Crystal record: YScAl2N4 (Pmm2)

The starting structure is that of ScN (Fm-3m), with 1/2 of the Sc replaced by Al and 1/4 of the Sc replaced by Y in one ordered arrangement.

The geometry is from PBE (VASP, 520 eV cutoff) under symmetry constraints. Single-point runs followed with the hybrid PBE0 (VASP). Values from the machine-learned potential PET-OMAD-S follow a separate relaxation.

Computing times, on virtual CPUs of a shared server
Method | k-points | One run
PBE (VASP) | 8×5×4 | 86 s on 1 CPU
LAK (VASP) | 8×5×4 | 5.1 min on 1 CPU
PBE0 (VASP) | 4×3×2 | 9.8 min on 1 CPU
PET-OMAD-S | n/a | under 1 s on 1 CPU
One run is the wall time to compute the 8-atom cell from scratch, at fixed geometry with those k-points, plus any analysis of its bands, orbitals and charges, which differs between methods.

A machine-learned potential finds that this structure, once disturbed, distorts and gains at least 12 meV per atom.

data_YScAl2N4
_symmetry_space_group_name_H-M 'Pmm2'
_symmetry_Int_Tables_number 25
_cell_length_a 3.079
_cell_length_b 4.592
_cell_length_c 6.189
_cell_angle_alpha 90
_cell_angle_beta 90
_cell_angle_gamma 90
loop_
_atom_site_label
_atom_site_fract_x
_atom_site_fract_y
_atom_site_fract_z
N1 0 0.5 0.0267
N2 0.5 0 0.7372
N3 0 0.5 0.4643
N4 0.5 0 0.2713
Al1 0 0 0.4926
Al2 0.5 0.5 0.2501
Sc1 0 0 0.0189
Y1 0.5 0.5 0.7388

Property | Method and value
Band gap (eV) | PBE gives 0.83, PBE0 gives 2.60
Formation energy (eV/atom) | PBE gives −1.333, PET-OMAD-S gives −1.504
Volume per atom (Å³) | PBE gives 10.94, PET-OMAD-S gives 10.64
Harmonic-mean electron mass (m_e) | PBE gives 0.368
Harmonic-mean hole mass (m_e) | PBE gives 0.42
Highest TO phonon at Γ (cm⁻¹) | PBE gives 684, PET-OMAD-S gives 705

In PBE the gap is indirect; the valence edge is mainly N p; the conduction edge is mainly Sc d and Y d.

At 0 K, PBE finds it unstable, with imaginary vibration at the zone centre (down to 196i cm⁻¹).